Relaxed structures: Na2TlAlCl6

In Na2TlAlCl6, every Tl atom was replaced by In or Au. Each began in the structure of Na2TlAlCl6, and the atoms and the lattice relaxed within its symmetry.

Na2AuAlCl6 (P4/mmm), held on the lattice of Na2TlAlCl6, relaxed in PBEsol (GPAW):
{"group": "P4/mmm", "cell": {"a": 5.39, "c": 10.263}, "sites": [["Al", "1d", 0.5, 0.5, 0.5], ["Au", "1c", 0.5, 0.5, 0], ["Cl", "2e", 0, 0.5, 0.5], ["Cl", "2f", 0, 0.5, 0], ["Cl", "2h", 0.5, 0.5, 0.2886], ["Na", "2g", 0, 0, 0.1879]]}
